Relaxed structures: Co3PdNi6

Films of Co3PdNi6 with (010) faces were cut to different thicknesses. Each has the bulk's composition, and bare surfaces. Indices refer to the conventional cell of the ordered crystal (P21/m). The in-plane lattice was held at the bulk's, and all atoms relaxed.

Co3PdNi6 (P21/m), spin-polarized, relaxed in r2SCAN:
{"group": "P2_1/m", "cell": {"a": 7.917, "b": 3.49, "c": 8.009, "beta": 90.79}, "sites": [["Co", "2e", 0.0029, 0.75, 0.2528], ["Co", "2e", 0.1986, 0.25, 0.3485], ["Co", "2e", 0.3999, 0.75, 0.4497], ["Ni", "2e", 0.093, 0.25, 0.052], ["Ni", "2e", 0.0981, 0.75, 0.5461], ["Ni", "2e", 0.1876, 0.75, 0.8393], ["Ni", "2e", 0.2918, 0.75, 0.1574], ["Ni", "2e", 0.2952, 0.25, 0.6387], ["Ni", "2e", 0.4985, 0.25, 0.2623], ["Pd", "2e", 0.39, 0.25, 0.9436]]}

The (010) surface of Co3PdNi6 (P21/m), 3.5 Å film, spin-polarized, relaxed in PBEsol:
20
Lattice="7.9036 -0.0007 0 -0.0418 7.8602 0 0 0 14.7494" pbc="T T F"
Pd 0.368 4.698 6.327
Ni 2.806 5.529 6.545
Ni 7.454 7.142 6.549
Co 1.998 0.019 6.615
Ni 4.341 0.781 6.58
Ni 6.699 1.581 6.644
Ni 1.172 2.291 6.622
Co 3.544 3.136 6.606
Ni 5.852 3.896 6.62
Co 5.093 6.284 6.603
Co 2.769 1.575 8.147
Ni 2.01 3.964 8.13
Co 4.318 4.723 8.144
Ni 6.69 5.568 8.127
Ni 1.163 6.279 8.105
Co 5.863 7.84 8.134
Ni 0.407 0.717 8.2
Ni 5.056 2.33 8.204
Ni 3.521 7.078 8.17
Pd 7.494 3.161 8.422

The (010) surface of Co3PdNi6 (P21/m), 3.5 Å film, spin-polarized, relaxed in r2SCAN:
20
Lattice="8.0088 -0.0344 0 -0.0759 7.9151 0 0 0 14.7494" pbc="T T F"
Pd 0.343 4.714 6.315
Ni 2.823 5.536 6.547
Co 5.112 6.335 6.542
Co 2.055 -0.007 6.565
Ni 4.393 0.78 6.567
Ni 1.203 2.277 6.645
Co 3.588 3.128 6.562
Ni 5.896 3.928 6.641
Ni 7.507 7.178 6.558
Ni 6.775 1.577 6.686
Ni 2.037 3.952 8.108
Ni 6.73 5.604 8.104
Ni 1.158 6.304 8.063
Ni 0.426 0.703 8.191
Co 2.821 1.545 8.208
Ni 5.11 2.344 8.203
Co 4.345 4.753 8.187
Ni 3.54 7.101 8.182
Co 5.878 7.888 8.184
Pd 7.59 3.167 8.435

The (010) surface of Co3PdNi6 (P21/m), 5.2 Å film, spin-polarized, relaxed in PBEsol:
30
Lattice="7.9036 -0.0007 0 -0.0418 7.8602 0 0 0 16.4988" pbc="T T F"
Pd 0.42 4.773 6.314
Ni 1.245 2.256 6.544
Ni 5.797 3.948 6.548
Ni 4.309 0.783 6.587
Ni 6.652 1.524 6.571
Co 3.514 3.147 6.585
Ni 2.833 5.528 6.587
Co 5.129 6.306 6.586
Ni 7.451 7.141 6.588
Co 1.934 7.829 6.591
Ni 0.411 0.751 8.249
Co 2.75 1.563 8.249
Ni 5.05 2.358 8.249
Pd 7.492 3.151 8.249
Ni 2.016 3.93 8.249
Co 4.347 4.729 8.249
Ni 6.67 5.546 8.249
Ni 1.173 6.294 8.249
Ni 3.539 7.082 8.249
Co 5.848 7.841 8.249
Ni 4.309 0.783 9.912
Ni 6.652 1.524 9.928
Co 3.514 3.147 9.914
Ni 2.833 5.528 9.911
Co 5.129 6.306 9.913
Ni 7.451 7.141 9.911
Co 1.934 7.829 9.908
Ni 1.245 2.256 9.955
Ni 5.797 3.948 9.951
Pd 0.42 4.773 10.185

The (010) surface of Co3PdNi6 (P21/m), 5.2 Å film, spin-polarized, relaxed in r2SCAN:
30
Lattice="8.0088 -0.0344 0 -0.0759 7.9151 0 0 0 16.4988" pbc="T T F"
Pd 0.403 4.82 6.301
Ni 4.373 0.772 6.577
Ni 6.734 1.506 6.584
Ni 1.246 2.279 6.562
Co 3.555 3.139 6.562
Ni 5.867 3.951 6.563
Ni 2.836 5.534 6.601
Co 5.154 6.33 6.553
Ni 7.51 7.156 6.602
Co 1.942 7.862 6.572
Co 5.977 -0.005 8.249
Ni 0.412 0.766 8.249
Co 2.785 1.552 8.249
Ni 5.12 2.351 8.249
Pd 7.587 3.16 8.249
Ni 2.02 3.944 8.249
Co 4.374 4.732 8.249
Ni 6.721 5.56 8.249
Ni 1.148 6.328 8.249
Ni 3.568 7.112 8.249
Ni 4.373 0.772 9.922
Ni 6.734 1.506 9.915
Ni 1.246 2.279 9.937
Co 3.555 3.139 9.937
Ni 5.867 3.951 9.935
Ni 2.836 5.534 9.898
Co 5.154 6.33 9.946
Ni 7.51 7.156 9.896
Co 1.942 7.862 9.926
Pd 0.403 4.82 10.198

The (010) surface of Co3PdNi6 (P21/m), 7.0 Å film, spin-polarized, relaxed in PBEsol:
40
Lattice="7.9036 -0.0007 0 -0.0418 7.8602 0 0 0 18.2482" pbc="T T F"
Pd 0.43 4.777 6.3
Ni 6.624 1.495 6.532
Ni 1.251 2.256 6.534
Ni 5.788 3.963 6.534
Ni 4.303 0.775 6.622
Co 3.536 3.14 6.602
Ni 2.834 5.53 6.601
Co 5.111 6.313 6.612
Ni 7.459 7.132 6.592
Co 1.952 7.848 6.611
Co 5.922 0.003 8.227
Co 2.729 1.565 8.234
Pd 7.473 3.12 8.171
Ni 2.02 3.921 8.22
Co 4.345 4.722 8.234
Ni 6.662 5.55 8.22
Ni 1.182 6.307 8.224
Ni 0.41 0.745 8.255
Ni 5.057 2.356 8.254
Ni 3.532 7.076 8.27
Ni 4.329 0.783 9.978
Ni 6.68 1.552 10.024
Ni 1.2 2.31 10.028
Co 3.516 3.138 10.014
Ni 5.842 3.939 10.028
Ni 2.805 5.503 9.994
Co 5.132 6.294 10.014
Ni 7.452 7.115 9.993
Co 1.94 7.857 10.021
Pd 0.389 4.74 10.077
Co 5.909 0.012 11.637
Co 2.751 1.547 11.636
Ni 5.028 2.329 11.647
Co 4.326 4.72 11.647
Ni 3.558 7.085 11.626
Ni 0.403 0.728 11.656
Ni 2.074 3.896 11.715
Ni 6.61 5.603 11.714
Ni 1.238 6.364 11.716
Pd 7.432 3.082 11.948

The (010) surface of Co3PdNi6 (P21/m), 7.0 Å film, spin-polarized, relaxed in r2SCAN:
40
Lattice="8.0088 -0.0344 0 -0.0759 7.9151 0 0 0 18.2482" pbc="T T F"
Pd 0.425 4.831 6.288
Ni 4.363 0.762 6.62
Ni 6.697 1.448 6.55
Ni 1.258 2.269 6.56
Co 3.569 3.13 6.563
Ni 5.846 3.95 6.562
Ni 2.856 5.54 6.62
Co 5.16 6.34 6.562
Ni 7.534 7.154 6.596
Co 1.971 7.884 6.575
Pd 7.561 3.109 8.156
Ni 2.022 3.939 8.207
Ni 6.732 5.565 8.199
Ni 1.163 6.351 8.22
Co 5.988 -0.019 8.262
Ni 0.411 0.751 8.251
Co 2.758 1.563 8.265
Ni 5.116 2.345 8.258
Co 4.391 4.737 8.272
Ni 3.554 7.113 8.271
Ni 4.378 0.767 9.977
Ni 6.77 1.53 10.028
Ni 1.201 2.315 10.05
Co 3.542 3.143 9.976
Ni 5.911 3.941 10.041
Ni 2.817 5.536 9.99
Co 5.175 6.317 9.983
Ni 7.522 7.129 9.997
Co 1.945 7.9 9.986
Pd 0.372 4.772 10.093
Ni 5.077 2.341 11.628
Ni 3.57 7.119 11.628
Co 5.962 -0.003 11.673
Ni 0.399 0.727 11.652
Co 2.773 1.541 11.686
Ni 2.087 3.931 11.686
Co 4.364 4.751 11.685
Ni 6.675 5.612 11.688
Ni 1.236 6.432 11.698
Pd 7.508 3.05 11.96
